Computed properties of Pb2Zn5S4Se3 (R3m)

Pb2Zn5S4Se3 was modelled from Be2Zn5S4Se3 (R3m; itself made from ZnS by substitution) by replacing Be by Pb.

Method
VASP relaxed the cell in HSE06, with PBE PAW potentials (S, Zn, Se, Pb_d), a 450 eV cutoff, Gaussian smearing of 0.02 eV, 25% exact exchange screened at 0.2 1/Å, and energies, forces and stresses corrected to twice the k-points along each axis by r2SCAN's change. A copy was also relaxed with r2SCAN (VASP).

Computing times, on virtual CPUs of a shared Intel Xeon server
Method | k-points | One run
HSE06 (VASP) | 3×3×3 | 12 min on 16 CPUs
r2SCAN (VASP) | 8×8×8 | 6.3 min on 16 CPUs
r2SCAN-L (VASP) | 8×8×8 | 6.4 min on 12 CPUs
One run is the wall time to compute the 14-atom cell from scratch, at fixed geometry with those k-points, plus any analysis of its bands, orbitals and charges, which differs between methods. Semilocal runs correct the energies, forces and stresses of HSE06 (VASP) for a coarse k-mesh, and a single run's time leaves them out.

An atom moved by 0.9 Å as the cell relaxed, so its bonds may not be those that it was built with. A machine-learned potential finds that this structure, once disturbed, distorts and gains at least 53 meV per atom. Spin-orbit coupling is left out of the properties listed below, though the crystal holds Pb. The formation energy's elemental references include the S8 molecule. The HSE06 k-mesh is coarse, which can put its gap about 0.1 eV off.

Structure
The crystal is trigonal (R3m). Its primitive cell in POSCAR format:
Pb2Zn5S4Se3
1.0
3.9764 0 0
-1.9882 -3.4436 0
0 2.2957 -25.4053
Pb S Zn Se
2 4 5 3
Direct
0.0027 0.0053 0.008
0.8542 0.7084 0.5626
0.7549 0.5097 0.2646
0.4616 0.9233 0.3849
0.1682 0.3365 0.5047
0.6065 0.213 0.8194
0.7231 0.4462 0.1694
0.4297 0.8594 0.289
0.1362 0.2724 0.4087
0.5748 0.1495 0.7243
0.2809 0.5619 0.8428
0.0455 0.0911 0.1366
0.8971 0.7943 0.6914
0.3146 0.6291 0.9437

Properties
Method | Band gap (eV) | Formation energy (eV/atom) | Volume per atom (Å³) | Harmonic-mean electron mass (m_e)
HSE06 | 1.03 | −0.705 | 24.85 | n/a
r2SCAN | 0.33 | −0.735 | 24.47 | 0.917

In HSE06 the gap is indirect; the valence edge is mainly Se p. mBJ in the program VASP has no result, as it failed a test of convergence.

Stability
At 0 K, the machine-learned potential PET-MAD-S 1.6 finds it unstable, with imaginary vibration at the zone centre (down to 29i cm⁻¹).